Relaxed structures: Ge2Sb2Te5

The Ge and Sb atoms of Ge2Sb2Te5 were arranged in different patterns on the sites that they share. All patterns used one cell of 18 atoms with 8 of these sites, and the atoms and the lattice relaxed.

Ge2Sb2Te5 (P1), relaxed in PBE (VASP):
18
Lattice="-4.783 -4.828 -3.0226 4.9298 -4.7782 2.9976 -4.9403 -4.7992 9.2718" pbc="T T T"
Ge -0.686 -6.923 -0.13
Ge -4.679 -4.815 -0.108
Te 0.081 -9.597 0.043
Te -2.028 -3.868 0.05
Te -3.839 -7.591 0.188
Sb 1.869 -5.743 2.971
Te -2.912 -10.548 3.122
Sb -1.764 -3.726 3.054
Te -0.957 -6.775 3.153
Ge -0.765 -6.908 6.018
Ge -4.758 -4.801 6.039
Sb -2.992 -10.556 6.095
Te 0.003 -9.583 6.19
Sb -6.626 -8.54 6.179
Te -2.107 -3.854 6.197
Te -3.917 -7.577 6.336
Te -2.99 -10.534 9.269
Te -1.035 -6.76 9.3

Ge2Sb2Te5 (P1), P1 order with 56% unlike pairs, relaxed in PBE (VASP):
18
Lattice="-4.8138 -4.8647 -3.1027 4.9312 -4.7982 3.0992 -4.7212 -4.859 9.1525" pbc="T T T"
Te -1.962 -3.903 -0.121
Ge -0.693 -6.994 0.101
Ge -4.578 -4.867 0.059
Te 1.036 -2.812 2.927
Te -0.887 -6.849 2.954
Te -4.803 -4.929 2.95
Sb 1.95 -5.799 3.114
Sb -1.704 -3.754 3.121
Te -3.867 -7.723 5.96
Ge -6.594 -8.544 6.143
Te 2.026 -5.765 6.11
Te -1.925 -3.875 6.117
Sb -2.954 -10.52 6.16
Sb -0.816 -6.949 6.206
Ge -4.604 -4.719 6.216
Te -2.757 -10.712 9.141
Te -0.906 -6.825 9.195
Te 0.221 -9.644 12.182

Ge2Sb2Te5 (P1), P1 order with 50% unlike pairs, relaxed in PBE (VASP):
18
Lattice="-4.79 -4.8956 -3.0449 4.8935 -4.8292 3.0637 -4.7942 -4.9193 9.1786" pbc="T T T"
Te -1.916 -3.905 0.019
Sb -1.014 -7.017 0.068
Te 0.919 -2.906 3.007
Te -0.952 -6.87 3.074
Ge -2.08 -3.679 3.107
Ge 0.252 -9.551 3.155
Sb 1.762 -5.721 3.154
Te 0.136 -9.646 6.023
Te -3.693 -7.839 6.006
Te -1.874 -3.867 6.003
Te 1.966 -5.829 6.135
Ge -2.939 -10.932 6.209
Sb -6.572 -8.653 6.202
Ge -0.76 -7.002 6.242
Sb -4.575 -5.052 6.167
Te -2.799 -10.731 9.083
Te -0.835 -6.841 9.086
Te -4.768 -4.975 9.18

Ge2Sb2Te5 (P1), P1 order with 44% unlike pairs, relaxed in PBE (VASP):
18
Lattice="-4.809 -4.8558 -3.0477 4.9402 -4.8476 3.1151 -4.7383 -4.9403 9.1659" pbc="T T T"
Te -3.726 -7.68 -0.092
Te -2.008 -3.855 -0.081
Ge -4.552 -5.036 0.031
Te 0.076 -9.645 0.096
Ge -0.735 -7.01 0.188
Te -0.856 -6.785 3.01
Te -4.786 -4.928 2.953
Te -6.682 -8.717 3.079
Sb -1.654 -3.781 3.058
Ge 1.895 -6.036 3.189
Te -3.876 -7.803 5.966
Te 2.019 -5.799 6.067
Ge -6.646 -8.581 6.194
Sb -0.731 -7.016 6.205
Sb -4.65 -4.922 6.238
Sb -2.92 -10.722 6.259
Te -0.926 -6.829 9.216
Te -2.799 -10.751 9.259
